Relaxed structures: Cd3HgSb4As4

Biaxial strain was applied to Cd3HgSb4As4 in the (0001) plane. Positive strain is tensile. The atoms and the rest of the lattice relaxed, so that the only stress is the imposed one.

Cd3HgSb4As4 (R3m), relaxed in r2SCAN (our DFT code):
{"group": "R3m", "cell": {"a": 7.82, "c": 17.411}, "sites": [["As", "3a", 0, 0, 0.2191], ["As", "9b", 0.0034, 0.5017, 0.2189], ["Cd", "9b", 0.0005, 0.5002, 0.9937], ["Hg", "3a", 0, 0, 0.9969], ["Sb", "3a", 0, 0, 0.4601], ["Sb", "9b", 0.0032, 0.5016, 0.4598]]}

Cd3HgSb4As4 (R3m), relaxed in AM05 (VASP):
{"group": "R3m", "cell": {"a": 7.709, "c": 17.195}, "sites": [["As", "3a", 0, 0, 0.2199], ["As", "9b", 0.0025, 0.5013, 0.2206], ["Cd", "9b", 0.0012, 0.5006, 0.9941], ["Hg", "3a", 0, 0, 0.9967], ["Sb", "3a", 0, 0, 0.4584], ["Sb", "9b", 0.0028, 0.5014, 0.4581]]}

Cd3HgSb4As4 (R3m), relaxed in r2SCAN+D3(BJ)+SOC (our DFT code):
{"group": "R3m", "cell": {"a": 7.735, "c": 17.174}, "sites": [["As", "3a", 0, 0, 0.2197], ["As", "9b", 0.0024, 0.5012, 0.2205], ["Cd", "9b", 0.0015, 0.5007, 0.9939], ["Hg", "3a", 0, 0, 0.9966], ["Sb", "3a", 0, 0, 0.4591], ["Sb", "9b", 0.0029, 0.5014, 0.4583]]}

Cd3HgSb4As4 (R3m), relaxed in r2SCAN-L (VASP):
{"group": "R3m", "cell": {"a": 7.858, "c": 18.116}, "sites": [["As", "3a", 0, 0, 0.2175], ["As", "9b", 0.0049, 0.5025, 0.2148], ["Cd", "9b", 0.1684, 0.3369, 0.3279], ["Hg", "3a", 0, 0, 0.9973], ["Sb", "3a", 0, 0, 0.4605], ["Sb", "9b", 0.0018, 0.5009, 0.4634]]}

Cd3HgSb4As4 (R3m), +1.5% biaxial strain in the (0001) plane, relaxed in r2SCAN (our DFT code):
{"group": "R3m", "cell": {"a": 7.937, "c": 17.251}, "sites": [["As", "3a", 0, 0, 0.2191], ["As", "9b", 0.0035, 0.5018, 0.2186], ["Cd", "9b", 0.0002, 0.5001, 0.9937], ["Hg", "3a", 0, 0, 0.9968], ["Sb", "3a", 0, 0, 0.4604], ["Sb", "9b", 0.003, 0.5015, 0.4601]]}

Cd3HgSb4As4 (R3m), +1.5% biaxial strain in the (0001) plane, relaxed in PBEsol (our DFT code):
{"group": "R3m", "cell": {"a": 7.822, "c": 16.925}, "sites": [["As", "3a", 0, 0, 0.2207], ["As", "9b", 0.0024, 0.5012, 0.221], ["Cd", "9b", 0.0007, 0.5003, 0.9939], ["Hg", "3a", 0, 0, 0.9963], ["Sb", "3a", 0, 0, 0.4584], ["Sb", "9b", 0.0025, 0.5013, 0.4578]]}

Cd3HgSb4As4 (R3m), +1.5% biaxial strain in the (0001) plane, relaxed in AM05 (VASP):
{"group": "R3m", "cell": {"a": 7.825, "c": 17.016}, "sites": [["As", "3a", 0, 0, 0.22], ["As", "9b", 0.0026, 0.5013, 0.2205], ["Cd", "9b", 0.0008, 0.5004, 0.994], ["Hg", "3a", 0, 0, 0.9965], ["Sb", "3a", 0, 0, 0.4587], ["Sb", "9b", 0.0027, 0.5014, 0.4583]]}

Cd3HgSb4As4 (R3m), +1.5% biaxial strain in the (0001) plane, relaxed in r2SCAN+D3(BJ)+SOC (our DFT code):
{"group": "R3m", "cell": {"a": 7.851, "c": 17.006}, "sites": [["As", "3a", 0, 0, 0.2201], ["As", "9b", 0.0025, 0.5013, 0.2203], ["Cd", "9b", 0.0008, 0.5004, 0.9938], ["Hg", "3a", 0, 0, 0.9964], ["Sb", "3a", 0, 0, 0.4595], ["Sb", "9b", 0.0025, 0.5013, 0.4584]]}

Cd3HgSb4As4 (R3m), +1.5% biaxial strain in the (0001) plane, relaxed in r2SCAN-L (VASP):
{"group": "R3m", "cell": {"a": 7.976, "c": 18.006}, "sites": [["As", "3a", 0, 0, 0.2173], ["As", "9b", 0.0049, 0.5024, 0.2143], ["Cd", "9b", 0.1691, 0.3381, 0.3277], ["Hg", "3a", 0, 0, 0.9972], ["Sb", "3a", 0, 0, 0.4612], ["Sb", "9b", 0.0016, 0.5008, 0.464]]}

Cd3HgSb4As4 (R3m), +1.5% biaxial strain in the (0001) plane, relaxed in HSE06 (our DFT code):
{"group": "R3m", "cell": {"a": 7.886, "c": 17.505}, "sites": [["As", "3a", 0, 0, 0.2171], ["As", "9b", 0.0029, 0.5015, 0.2173], ["Cd", "9b", 0.0003, 0.5001, 0.9942], ["Hg", "3a", 0, 0, 0.997], ["Sb", "3a", 0, 0, 0.4617], ["Sb", "9b", 0.0027, 0.5013, 0.4612]]}

Cd3HgSb4As4 (R3m), +3% biaxial strain in the (0001) plane, relaxed in r2SCAN (our DFT code):
{"group": "R3m", "cell": {"a": 8.055, "c": 17.106}, "sites": [["As", "3a", 0, 0, 0.2194], ["As", "9b", 0.0038, 0.5019, 0.2184], ["Cd", "9b", 0.1672, 0.3344, 0.3268], ["Hg", "3a", 0, 0, 0.9967], ["Sb", "3a", 0, 0, 0.4607], ["Sb", "9b", 0.0027, 0.5014, 0.4604]]}

Cd3HgSb4As4 (R3m), +3% biaxial strain in the (0001) plane, relaxed in PBEsol (our DFT code):
{"group": "R3m", "cell": {"a": 7.938, "c": 16.73}, "sites": [["As", "3a", 0, 0, 0.2209], ["As", "9b", 0.0024, 0.5012, 0.2208], ["Cd", "9b", 0.0005, 0.5003, 0.9939], ["Hg", "3a", 0, 0, 0.9962], ["Sb", "3a", 0, 0, 0.4586], ["Sb", "9b", 0.0022, 0.5011, 0.458]]}

Cd3HgSb4As4 (R3m), +3% biaxial strain in the (0001) plane, relaxed in AM05 (VASP):
{"group": "R3m", "cell": {"a": 7.941, "c": 16.828}, "sites": [["As", "3a", 0, 0, 0.2204], ["As", "9b", 0.0027, 0.5013, 0.2202], ["Cd", "9b", 0.1667, 0.3335, 0.3273], ["Hg", "3a", 0, 0, 0.9965], ["Sb", "3a", 0, 0, 0.4588], ["Sb", "9b", 0.0022, 0.5011, 0.4585]]}

Cd3HgSb4As4 (R3m), +3% biaxial strain in the (0001) plane, relaxed in r2SCAN+D3(BJ)+SOC (our DFT code):
{"group": "R3m", "cell": {"a": 7.967, "c": 16.832}, "sites": [["As", "3a", 0, 0, 0.2205], ["As", "9b", 0.0027, 0.5013, 0.2201], ["Cd", "9b", 0.0002, 0.5001, 0.9936], ["Hg", "3a", 0, 0, 0.9964], ["Sb", "3a", 0, 0, 0.4597], ["Sb", "9b", 0.0022, 0.5011, 0.4586]]}

Cd3HgSb4As4 (R3m), +3% biaxial strain in the (0001) plane, relaxed in r2SCAN-L (VASP):
{"group": "R3m", "cell": {"a": 8.094, "c": 17.945}, "sites": [["As", "3a", 0, 0, 0.2159], ["As", "9b", 0.0048, 0.5024, 0.2138], ["Cd", "9b", 0.1686, 0.3372, 0.3272], ["Hg", "3a", 0, 0, 0.9972], ["Sb", "3a", 0, 0, 0.4625], ["Sb", "9b", 0.002, 0.501, 0.4649]]}

Cd3HgSb4As4 (R3m), +3% biaxial strain in the (0001) plane, relaxed in HSE06 (our DFT code):
{"group": "R3m", "cell": {"a": 8.002, "c": 17.353}, "sites": [["As", "3a", 0, 0, 0.2174], ["As", "9b", 0.003, 0.5015, 0.217], ["Cd", "9b", 0.1672, 0.3344, 0.3273], ["Hg", "3a", 0, 0, 0.9968], ["Sb", "3a", 0, 0, 0.462], ["Sb", "9b", 0.0023, 0.5011, 0.4615]]}

Cd3HgSb4As4 (R3m), +4.5% biaxial strain in the (0001) plane, relaxed in r2SCAN (our DFT code):
{"group": "R3m", "cell": {"a": 8.172, "c": 16.979}, "sites": [["As", "3a", 0, 0, 0.2194], ["As", "9b", 0.0042, 0.5021, 0.2181], ["Cd", "9b", 0.1679, 0.3358, 0.3265], ["Hg", "3a", 0, 0, 0.9965], ["Sb", "3a", 0, 0, 0.4613], ["Sb", "9b", 0.0024, 0.5012, 0.4608]]}

Cd3HgSb4As4 (R3m), +4.5% biaxial strain in the (0001) plane, relaxed in PBEsol (our DFT code):
{"group": "R3m", "cell": {"a": 8.053, "c": 16.497}, "sites": [["As", "3a", 0, 0, 0.2216], ["As", "9b", 0.0024, 0.5012, 0.2209], ["Cd", "9b", 0.1669, 0.3338, 0.3271], ["Hg", "3a", 0, 0, 0.9959], ["Sb", "3a", 0, 0, 0.4585], ["Sb", "9b", 0.0017, 0.5008, 0.4579]]}

Cd3HgSb4As4 (R3m), +4.5% biaxial strain in the (0001) plane, relaxed in AM05 (VASP):
{"group": "R3m", "cell": {"a": 8.057, "c": 16.611}, "sites": [["As", "3a", 0, 0, 0.2211], ["As", "9b", 0.0027, 0.5014, 0.2202], ["Cd", "9b", 0.1673, 0.3345, 0.3272], ["Hg", "3a", 0, 0, 0.9961], ["Sb", "3a", 0, 0, 0.4587], ["Sb", "9b", 0.0015, 0.5007, 0.4585]]}

Cd3HgSb4As4 (R3m), +4.5% biaxial strain in the (0001) plane, relaxed in r2SCAN+D3(BJ)+SOC (our DFT code):
{"group": "R3m", "cell": {"a": 8.083, "c": 16.648}, "sites": [["As", "3a", 0, 0, 0.221], ["As", "9b", 0.0028, 0.5014, 0.2202], ["Cd", "9b", 0.1669, 0.3338, 0.3268], ["Hg", "3a", 0, 0, 0.9961], ["Sb", "3a", 0, 0, 0.4599], ["Sb", "9b", 0.0018, 0.5009, 0.4585]]}

Cd3HgSb4As4 (R3m), +4.5% biaxial strain in the (0001) plane, relaxed in r2SCAN-L (VASP):
{"group": "R3m", "cell": {"a": 8.212, "c": 17.715}, "sites": [["As", "3a", 0, 0, 0.2157], ["As", "9b", 0.005, 0.5025, 0.2141], ["Cd", "9b", 0.1687, 0.3374, 0.3267], ["Hg", "3a", 0, 0, 0.997], ["Sb", "3a", 0, 0, 0.4629], ["Sb", "9b", 0.0024, 0.5012, 0.4653]]}

Cd3HgSb4As4 (R3m), +4.5% biaxial strain in the (0001) plane, relaxed in HSE06 (our DFT code):
{"group": "R3m", "cell": {"a": 8.119, "c": 17.555}, "sites": [["As", "3a", 0, 0, 0.218], ["As", "9b", 0.0028, 0.5014, 0.2142], ["Cd", "9b", 0.1707, 0.3413, 0.3269], ["Hg", "3a", 0, 0, 0.9968], ["Sb", "3a", 0, 0, 0.4628], ["Sb", "9b", 0.0007, 0.5003, 0.4643]]}

Cd3HgSb4As4 (R3m), +4.5% biaxial strain in the (0001) plane, other dimensions held, relaxed in r2SCAN (our DFT code):
{"group": "R3m", "cell": {"a": 8.172, "c": 17.413}, "sites": [["As", "3a", 0, 0, 0.2183], ["As", "9b", 0.004, 0.502, 0.2156], ["Cd", "9b", 0.1687, 0.3373, 0.3263], ["Hg", "3a", 0, 0, 0.9969], ["Sb", "3a", 0, 0, 0.4625], ["Sb", "9b", 0.0021, 0.5011, 0.4634]]}

Cd3HgSb4As4 (R3m), +4.5% biaxial strain in the (0001) plane, other dimensions held, relaxed in PBEsol (our DFT code):
{"group": "R3m", "cell": {"a": 8.053, "c": 17.103}, "sites": [["As", "3a", 0, 0, 0.2193], ["As", "9b", 0.0026, 0.5013, 0.2189], ["Cd", "9b", 0.1672, 0.3343, 0.3269], ["Hg", "3a", 0, 0, 0.9964], ["Sb", "3a", 0, 0, 0.4605], ["Sb", "9b", 0.0021, 0.501, 0.46]]}

Cd3HgSb4As4 (R3m), +4.5% biaxial strain in the (0001) plane, other dimensions held, relaxed in AM05 (VASP):
{"group": "R3m", "cell": {"a": 8.057, "c": 17.196}, "sites": [["As", "3a", 0, 0, 0.2189], ["As", "9b", 0.0029, 0.5015, 0.218], ["Cd", "9b", 0.1677, 0.3354, 0.327], ["Hg", "3a", 0, 0, 0.9967], ["Sb", "3a", 0, 0, 0.4606], ["Sb", "9b", 0.0018, 0.5009, 0.4607]]}

Cd3HgSb4As4 (R3m), +4.5% biaxial strain in the (0001) plane, other dimensions held, relaxed in r2SCAN+D3(BJ)+SOC (our DFT code):
{"group": "R3m", "cell": {"a": 8.083, "c": 17.175}, "sites": [["As", "3a", 0, 0, 0.2192], ["As", "9b", 0.0031, 0.5016, 0.2183], ["Cd", "9b", 0.1673, 0.3345, 0.3266], ["Hg", "3a", 0, 0, 0.9967], ["Sb", "3a", 0, 0, 0.4615], ["Sb", "9b", 0.0022, 0.5011, 0.4606]]}

Cd3HgSb4As4 (R3m), +4.5% biaxial strain in the (0001) plane, other dimensions held, relaxed in r2SCAN-L (VASP):
{"group": "R3m", "cell": {"a": 8.212, "c": 18.117}, "sites": [["As", "3a", 0, 0, 0.2141], ["As", "9b", 0.0047, 0.5024, 0.213], ["Cd", "9b", 0.1685, 0.3371, 0.3266], ["Hg", "3a", 0, 0, 0.9973], ["Sb", "3a", 0, 0, 0.4642], ["Sb", "9b", 0.0019, 0.501, 0.4664]]}

Cd3HgSb4As4 (R3m), +4.5% biaxial strain in the (0001) plane, other dimensions held, relaxed in HSE06 (our DFT code):
{"group": "R3m", "cell": {"a": 8.119, "c": 17.634}, "sites": [["As", "3a", 0, 0, 0.2168], ["As", "9b", 0.003, 0.5015, 0.214], ["Cd", "9b", 0.1698, 0.3396, 0.3271], ["Hg", "3a", 0, 0, 0.9968], ["Sb", "3a", 0, 0, 0.4634], ["Sb", "9b", 0.0007, 0.5004, 0.4644]]}
